Relaxed structures: Pb5Se2I6

In Pb5Se2I6, every Pb atom was replaced by Ca, Ge, Sn or Ba. Each began in the structure of Pb5Se2I6, and the atoms and the lattice relaxed within its symmetry.

Ca5Se2I6 (C2/m), unstable to distortion according to a learned potential, relaxed in rev-vdW-DF2 (VASP):
{"group": "C2/m", "cell": {"a": 15.565, "b": 4.308, "c": 14.615, "beta": 102.62}, "sites": [["Ca", "2a", 0, 0, 0], ["Ca", "4i", 0.1439, 0, 0.4691], ["Ca", "4i", 0.1973, 0, 0.7611], ["I", "4i", 0.0419, 0.5, 0.8654], ["I", "4i", 0.0759, 0.5, 0.6177], ["I", "4i", 0.1975, 0, 0.1092], ["Se", "4i", 0.2035, 0.5, 0.3771]]}

Ge5Se2I6 (C2/m), relaxed in rev-vdW-DF2 (VASP):
{"group": "C2/m", "cell": {"a": 13.582, "b": 4.165, "c": 14.456, "beta": 97.82}, "sites": [["Ge", "2a", 0, 0, 0], ["Ge", "4i", 0.1279, 0, 0.4903], ["Ge", "4i", 0.2266, 0, 0.7583], ["I", "4i", 0.0787, 0.5, 0.6509], ["I", "4i", 0.1187, 0, 0.195], ["I", "4i", 0.13, 0.5, 0.9333], ["Se", "4i", 0.2052, 0.5, 0.4039]]}

Sn5Se2I6 (C2/m), relaxed in rev-vdW-DF2 (VASP):
{"group": "C2/m", "cell": {"a": 14.186, "b": 4.4, "c": 14.877, "beta": 98.06}, "sites": [["I", "4i", 0.0767, 0.5, 0.6517], ["I", "4i", 0.1182, 0, 0.1993], ["I", "4i", 0.1359, 0.5, 0.9356], ["Se", "4i", 0.212, 0.5, 0.4013], ["Sn", "2a", 0, 0, 0], ["Sn", "4i", 0.1221, 0, 0.4767], ["Sn", "4i", 0.2179, 0, 0.7672]]}

Ba5Se2I6 (C2/m), relaxed in rev-vdW-DF2 (VASP):
{"group": "C2/m", "cell": {"a": 15.327, "b": 4.852, "c": 16.331, "beta": 103.1}, "sites": [["Ba", "2a", 0, 0, 0], ["Ba", "4i", 0.1459, 0, 0.4076], ["Ba", "4i", 0.1776, 0, 0.7696], ["I", "4i", 0.0252, 0.5, 0.6707], ["I", "4i", 0.1294, 0.5, 0.9347], ["I", "4i", 0.1505, 0, 0.1864], ["Se", "4i", 0.2271, 0, 0.6011]]}

Sn5Se2I6 (C2/m), held on the lattice of Pb5Se2I6, relaxed in r2SCAN+rVV10 (VASP):
{"group": "C2/m", "cell": {"a": 14.453, "b": 4.47, "c": 15.063, "beta": 98.5}, "sites": [["I", "4i", 0.0815, 0.5, 0.6482], ["I", "4i", 0.1231, 0, 0.1975], ["I", "4i", 0.1292, 0.5, 0.9339], ["Se", "4i", 0.2103, 0.5, 0.4031], ["Sn", "2a", 0, 0, 0], ["Sn", "4i", 0.1263, 0, 0.4791], ["Sn", "4i", 0.2208, 0, 0.7614]]}

Sn5Se2I6 (C2/m), held on the lattice of Pb5Se2I6, relaxed in rev-vdW-DF2 (VASP):
{"group": "C2/m", "cell": {"a": 14.435, "b": 4.471, "c": 15.075, "beta": 98.48}, "sites": [["I", "4i", 0.0792, 0.5, 0.6483], ["I", "4i", 0.1227, 0, 0.1978], ["I", "4i", 0.131, 0.5, 0.9334], ["Se", "4i", 0.211, 0.5, 0.402], ["Sn", "2a", 0, 0, 0], ["Sn", "4i", 0.1247, 0, 0.4776], ["Sn", "4i", 0.2183, 0, 0.7633]]}
